Relaxed structures: ScYSi2O7

In ScYSi2O7, a fraction x of the Y atoms was replaced by Al. Every composition used one cell of 22 atoms with 2 of these sites, and the atoms and the lattice relaxed.

ScYSi2O7 (C2), relaxed in MS2 (VASP):
{"group": "C2", "cell": {"a": 6.71, "b": 8.71, "c": 4.692, "beta": 101.7}, "sites": [["O", "2b", 0, 0.9635, 0.5], ["O", "4c", 0.1158, 0.5029, 0.2812], ["O", "4c", 0.2158, 0.1569, 0.2258], ["O", "4c", 0.246, 0.3513, 0.7875], ["Sc", "2a", 0, 0.3149, 0], ["Si", "4c", 0.2199, 0.9986, 0.4129], ["Y", "2a", 0, 0.7021, 0]]}

Sc2YAlSi4O14 (C2), relaxed in PBE (our DFT code):
{"group": "C2", "cell": {"a": 10.196, "b": 8.51, "c": 6.574, "beta": 116.0}, "sites": [["Al", "2b", 0, 0.1869, 0.5], ["O", "4c", 0.1018, 0.1632, 0.8344], ["O", "4c", 0.1071, 0.6513, 0.3884], ["O", "4c", 0.1077, 0.8426, 0.8524], ["O", "4c", 0.1119, 0.3366, 0.4148], ["O", "4c", 0.1365, 0.0071, 0.5231], ["O", "4c", 0.1404, 0.4837, 0.04], ["O", "4c", 0.2241, 0.0192, 0.2166], ["Sc", "2a", 0, 0.2994, 0], ["Sc", "2b", 0, 0.8103, 0.5], ["Si", "4c", 0.1984, 0.0037, 0.9545], ["Si", "4c", 0.2106, 0.4982, 0.5073], ["Y", "2a", 0, 0.6922, 0]]}

Sc2YAlSi4O14 (C2), relaxed in PBEsol (VASP):
{"group": "C2", "cell": {"a": 10.151, "b": 8.428, "c": 6.506, "beta": 116.14}, "sites": [["Al", "2b", 0, 0.1869, 0.5], ["O", "4c", 0.1021, 0.1646, 0.8332], ["O", "4c", 0.1075, 0.6526, 0.3871], ["O", "4c", 0.1096, 0.8404, 0.8521], ["O", "4c", 0.1112, 0.3357, 0.4116], ["O", "4c", 0.1359, 0.0073, 0.525], ["O", "4c", 0.1392, 0.4846, 0.0408], ["O", "4c", 0.2231, 0.0186, 0.2163], ["Sc", "2a", 0, 0.2986, 0], ["Sc", "2b", 0, 0.8092, 0.5], ["Si", "4c", 0.1991, 0.004, 0.9524], ["Si", "4c", 0.211, 0.4979, 0.5055], ["Y", "2a", 0, 0.6939, 0]]}

Sc2YAlSi4O14 (C2), relaxed in MS2 (VASP):
{"group": "C2", "cell": {"a": 10.157, "b": 8.439, "c": 6.524, "beta": 116.44}, "sites": [["Al", "2b", 0, 0.1868, 0.5], ["O", "4c", 0.1026, 0.1629, 0.8313], ["O", "4c", 0.108, 0.6509, 0.3877], ["O", "4c", 0.1101, 0.8416, 0.8545], ["O", "4c", 0.1121, 0.3361, 0.4148], ["O", "4c", 0.1361, 0.0071, 0.5222], ["O", "4c", 0.1399, 0.4846, 0.0386], ["O", "4c", 0.2225, 0.0212, 0.2157], ["Sc", "2a", 0, 0.2966, 0], ["Sc", "2b", 0, 0.81, 0.5], ["Si", "4c", 0.1995, 0.004, 0.9544], ["Si", "4c", 0.2115, 0.498, 0.5074], ["Y", "2a", 0, 0.6936, 0]]}

ScAlSi2O7 (C2), relaxed in MS2 (VASP):
{"group": "C2", "cell": {"a": 6.29, "b": 8.152, "c": 4.583, "beta": 101.69}, "sites": [["Al", "2a", 0, 0.6794, 0], ["O", "2b", 0, 0.0602, 0.5], ["O", "4c", 0.1062, 0.4937, 0.2701], ["O", "4c", 0.2007, 0.8317, 0.221], ["O", "4c", 0.2335, 0.6559, 0.8012], ["Sc", "2a", 0, 0.2949, 0], ["Si", "4c", 0.2254, 0.0015, 0.4096]]}
